Crystal record: YAgCuSi2 (I-4m2)

YAgCuSi2 was modelled from YAuCuSi2 (I-4m2) by replacing Au by Ag.

Structure relaxed by r2SCAN in our DFT code. Relaxed separately: the hybrid HSE06 (our DFT code).

Computing times, on virtual CPUs of a shared AMD EPYC server
Method | k-points | One run
r2SCAN (our DFT code) | 10×10×10 | 45 s on 1 CPU
r2SCAN-L (VASP) | 10×10×10 | not given
MS2 (GPAW) | 10×10×10 | not given
HSE06 (our DFT code) | 8×8×8 | 54 s on 4 CPUs
One run is the wall time to compute the 5-atom cell from scratch, at fixed geometry with those k-points, plus any analysis of its bands, orbitals and charges, which differs between methods.

The plasma energy is the unscreened one, from the bands' slopes on the Fermi surface, which was sampled on a fine grid of its own, and not on the k-mesh. It is not the plasmon's energy, which is shifted by transitions between bands. Among metals that have been measured, Drude fits to optical data mostly come within 10% of such values for simple and noble metals. They are up to about 40% lower for transition metals and their compounds, and lower still for strongly correlated ones. The mean over directions is a root mean square. The resistivity is only the part that phonons cause in a perfect, ordered crystal, by the Boltzmann equation with harmonic phonons and no thermal expansion. In tests, half of 74 compounds measured 1.1 to 2 times r2SCAN's value, or 1.2 to 2.1 times PBEsol's, in part from their defects. A quarter measured more, carbides often several times as much, and a few about a third less than was computed. The mean over directions is the inverse of the mean conductivity, and is near a polycrystal's value. HSE06 tends to make a metal's bands too wide and its moments too large, so a GGA is often nearer to measurement.

Property | r2SCAN | HSE06
Formation energy (eV/atom) | −0.496 | −0.505
Volume per atom (Å³) | 17.02 | 17.14
Resistivity from phonons at 300 K (mean over directions), in μΩ cm | 11.0 | n/a
Drude plasma energy (mean over directions), in eV | 4.58 | n/a

It has no band gap in r2SCAN. It has none in HSE06 either.

At 0 K, r2SCAN finds no imaginary vibration in a supercell of 320 atoms.

The crystal is tetragonal (I-4m2). Its primitive cell in extended XYZ format, in Å:
5
Lattice="0 -4.054 0 -4.054 0 0 2.027 -2.027 -5.1768" pbc="T T T"
Si -2.027 -2.027 -1.155
Si 0 -4.054 -4.021
Cu 0 -2.027 -2.588
Y 0 0 0
Ag -2.027 -4.054 -2.588